Crystal record: Ta2P (I4/mcm)

Ta2P was modelled from Ta2B (I4/mcm) by replacing B by P.

How was it computed?
Our DFT code relaxed the cell in r2SCAN, with our DFT code's soft PAW datasets, plane waves to 500 eV, Gaussian smearing of 0.1 eV. That geometry also served for RPA@r2SCAN (VASP). A copy was also relaxed with the hybrid HSE06 (our DFT code) and PBEsol (our DFT code).

Computing times, on virtual CPUs of a shared AMD EPYC server
Method | k-points | One run
r2SCAN (our DFT code) | 9×9×9 | 31 s on 1 CPU
r2SCAN (GPAW) | 9×9×9 | not given
PBEsol (our DFT code) | 9×9×9 | 24 s on 1 CPU
SCAN (GPAW) | 9×9×9 | not given
HSE06 (our DFT code) | 7×7×7 | 41 s on 4 CPUs
RPA@r2SCAN (VASP) | n/a | not given
One run is the wall time to compute the 6-atom cell from scratch, at fixed geometry with those k-points, plus any analysis of its bands, orbitals and charges, which differs between methods. The RPA's time for a cell covers about twenty starts of its program, on the primitive cell and several k-meshes, which count as one run.

The formation energy's elemental references include orthorhombic P. The RPA's numerical error is about 5 meV per atom in a crystal with a clear gap and 15 in one without, or at times three times that, so it doesn't resolve smaller differences. HSE06 tends to make a metal's bands too wide and its moments too large, so a GGA is often nearer to measurement. The density of states is a broadened average over interpolated bands, and can be 20% or more from the value at the Fermi level itself.

What does the calculation predict?
Formation energy (eV/atom): r2SCAN gives −0.665, HSE06 gives −0.748, PBEsol gives −0.698, RPA@r2SCAN gives −0.649
Volume per atom (Å³): r2SCAN gives 15.44, HSE06 gives 15.39, PBEsol gives 15.23
Bulk modulus (GPa): HSE06 gives 242, PBEsol gives 237
Density of states at E_F (states/eV per atom): r2SCAN gives 0.65, HSE06 gives 0.53, PBEsol gives 0.70
Shear modulus (GPa): PBEsol gives 89
Debye temperature from elasticity (K): PBEsol gives 336
Highest phonon at Γ (cm⁻¹): PBEsol gives 397

It has no band gap in r2SCAN, and the states at the Fermi level are mainly Ta d. It has none in HSE06 either.

What is known of its stability?
At 0 K, PBEsol finds no imaginary vibration at the zone centre.

Where are the atoms?
Tetragonal, I4/mcm (No. 140), with a = 5.975 Å, c = 5.190 Å
P 4a (0, 0, 1/4)
Ta 8h (0.333, 0.167, 0)